Relaxed structures: PdTe

In PdTe, one Te atom in 16 was replaced by Ge or Sn. All runs used one cell of 32 atoms, in which the atoms and the lattice relaxed.

PdTe (P63/mmc), relaxed in r2SCAN+rVV10:
{"group": "P6_3/mmc", "cell": {"a": 4.166, "c": 5.699}, "sites": [["Pd", "2a", 0, 0, 0], ["Te", "2d", "1/3", "2/3", 0.75]]}

PdTe (P63/mmc), relaxed in HISS:
{"group": "P6_3/mmc", "cell": {"a": 4.149, "c": 5.697}, "sites": [["Pd", "2a", 0, 0, 0], ["Te", "2c", "1/3", "2/3", 0.25]]}

Ge substituting for Te in PdTe (P63/mmc), 1 in 16, relaxed in r2SCAN:
{"group": "P-6m2", "cell": {"a": 8.315, "c": 11.47}, "sites": [["Ge", "1a", 0, 0, 0], ["Pd", "2h", "1/3", "2/3", 0.1252], ["Pd", "2h", "1/3", "2/3", 0.3758], ["Pd", "6n", 0.3133, 0.1567, 0.1208], ["Pd", "6n", 0.3365, 0.1682, 0.3734], ["Te", "1b", 0, 0, 0.5], ["Te", "2i", "2/3", "1/3", 0.2501], ["Te", "3j", 0.0002, 0.5001, 0], ["Te", "3k", 0.5006, 0.0012, 0.5], ["Te", "6n", 0.1659, 0.3318, 0.2484]]}

Ge substituting for Te in PdTe (P63/mmc), 1 in 16, relaxed in PBEsol:
{"group": "P-6m2", "cell": {"a": 8.268, "c": 11.223}, "sites": [["Ge", "1a", 0, 0, 0], ["Pd", "2h", "1/3", "2/3", 0.1251], ["Pd", "2h", "1/3", "2/3", 0.3757], ["Pd", "6n", 0.3168, 0.1584, 0.1219], ["Pd", "6n", 0.3361, 0.1681, 0.3737], ["Te", "1b", 0, 0, 0.5], ["Te", "2i", "2/3", "1/3", 0.2484], ["Te", "3j", 0.5001, 0.0003, 0], ["Te", "3k", 0.5007, 0.0014, 0.5], ["Te", "6n", 0.1661, 0.3322, 0.2488]]}

Ge substituting for Te in PdTe (P63/mmc), 1 in 16, relaxed in r2SCAN+rVV10:
{"group": "P-6m2", "cell": {"a": 8.281, "c": 11.398}, "sites": [["Ge", "1a", 0, 0, 0], ["Pd", "2h", "1/3", "2/3", 0.1251], ["Pd", "2h", "1/3", "2/3", 0.3758], ["Pd", "6n", 0.3138, 0.1569, 0.1211], ["Pd", "6n", 0.3365, 0.1682, 0.3734], ["Te", "1b", 0, 0, 0.5], ["Te", "2i", "2/3", "1/3", 0.2488], ["Te", "3j", 0.5, 0, 0], ["Te", "3k", 0.5007, 0.0015, 0.5], ["Te", "6n", 0.166, 0.332, 0.2486]]}

Ge substituting for Te in PdTe (P63/mmc), 1 in 16, relaxed in HSE06:
{"group": "P-6m2", "cell": {"a": 8.276, "c": 11.381}, "sites": [["Ge", "1a", 0, 0, 0], ["Pd", "2h", "1/3", "2/3", 0.1249], ["Pd", "2h", "1/3", "2/3", 0.3756], ["Pd", "6n", 0.317, 0.1585, 0.1217], ["Pd", "6n", 0.3361, 0.1681, 0.3736], ["Te", "1b", 0, 0, 0.5], ["Te", "2i", "2/3", "1/3", 0.2501], ["Te", "3j", 0.5, 0, 0], ["Te", "3k", 0.5008, 0.0017, 0.5], ["Te", "6n", 0.1659, 0.3318, 0.2483]]}

Ge substituting for Te in PdTe (P63/mmc), 1 in 16, relaxed in HISS:
{"group": "P-6m2", "cell": {"a": 8.248, "c": 11.402}, "sites": [["Ge", "1a", 0, 0, 0], ["Pd", "2h", "1/3", "2/3", 0.1248], ["Pd", "2h", "1/3", "2/3", 0.3754], ["Pd", "6n", 0.3177, 0.1588, 0.1217], ["Pd", "6n", 0.3358, 0.1679, 0.3737], ["Te", "1b", 0, 0, 0.5], ["Te", "2i", "2/3", "1/3", 0.2511], ["Te", "3j", 0.5, 0.0001, 0], ["Te", "3k", 0.5008, 0.0017, 0.5], ["Te", "6n", 0.1657, 0.3314, 0.2479]]}

Sn substituting for Te in PdTe (P63/mmc), 1 in 16, relaxed in r2SCAN:
{"group": "P-6m2", "cell": {"a": 8.355, "c": 11.456}, "sites": [["Pd", "2h", "1/3", "2/3", 0.1246], ["Pd", "2h", "1/3", "2/3", 0.3748], ["Pd", "6n", 0.3296, 0.1648, 0.1234], ["Pd", "6n", 0.3339, 0.167, 0.3745], ["Sn", "1a", 0, 0, 0], ["Te", "1b", 0, 0, 0.5], ["Te", "2i", "2/3", "1/3", 0.2553], ["Te", "3j", 0.5004, 0.0008, 0], ["Te", "3k", 0.001, 0.5005, 0.5], ["Te", "6n", 0.1658, 0.3316, 0.2472]]}

Sn substituting for Te in PdTe (P63/mmc), 1 in 16, relaxed in PBEsol:
{"group": "P-6m2", "cell": {"a": 8.305, "c": 11.221}, "sites": [["Pd", "2h", "1/3", "2/3", 0.1247], ["Pd", "2h", "1/3", "2/3", 0.3749], ["Pd", "6n", 0.3314, 0.1657, 0.1242], ["Pd", "6n", 0.3337, 0.1669, 0.3746], ["Sn", "1a", 0, 0, 0], ["Te", "1b", 0, 0, 0.5], ["Te", "2i", "2/3", "1/3", 0.2539], ["Te", "3j", 0.5003, 0.0005, 0], ["Te", "3k", 0.0007, 0.5003, 0.5], ["Te", "6n", 0.1661, 0.3321, 0.248]]}

Sn substituting for Te in PdTe (P63/mmc), 1 in 16, relaxed in r2SCAN+rVV10:
{"group": "P-6m2", "cell": {"a": 8.32, "c": 11.387}, "sites": [["Pd", "2h", "1/3", "2/3", 0.1246], ["Pd", "2h", "1/3", "2/3", 0.3748], ["Pd", "6n", 0.3296, 0.1648, 0.1235], ["Pd", "6n", 0.3338, 0.1669, 0.3745], ["Sn", "1a", 0, 0, 0], ["Te", "1b", 0, 0, 0.5], ["Te", "2i", "2/3", "1/3", 0.2544], ["Te", "3j", 0.5004, 0.0008, 0], ["Te", "3k", 0.0008, 0.5004, 0.5], ["Te", "6n", 0.1659, 0.3318, 0.2474]]}

Sn substituting for Te in PdTe (P63/mmc), 1 in 16, relaxed in HSE06:
{"group": "P-6m2", "cell": {"a": 8.311, "c": 11.381}, "sites": [["Pd", "2h", "1/3", "2/3", 0.1245], ["Pd", "2h", "1/3", "2/3", 0.3748], ["Pd", "6n", 0.3313, 0.1656, 0.124], ["Pd", "6n", 0.3335, 0.1668, 0.3746], ["Sn", "1a", 0, 0, 0], ["Te", "1b", 0, 0, 0.5], ["Te", "2i", "2/3", "1/3", 0.2557], ["Te", "3j", 0.5003, 0.0006, 0], ["Te", "3k", 0.0006, 0.5003, 0.5], ["Te", "6n", 0.1659, 0.3319, 0.2475]]}

Sn substituting for Te in PdTe (P63/mmc), 1 in 16, relaxed in HISS:
{"group": "P-6m2", "cell": {"a": 8.284, "c": 11.4}, "sites": [["Pd", "2h", "1/3", "2/3", 0.1243], ["Pd", "2h", "1/3", "2/3", 0.3747], ["Pd", "6n", 0.3312, 0.1656, 0.1239], ["Pd", "6n", 0.3332, 0.1666, 0.3746], ["Sn", "1a", 0, 0, 0], ["Te", "1b", 0, 0, 0.5], ["Te", "2i", "2/3", "1/3", 0.2565], ["Te", "3j", 0.5004, 0.0008, 0], ["Te", "3k", 0.0005, 0.5003, 0.5], ["Te", "6n", 0.1659, 0.3317, 0.2471]]}
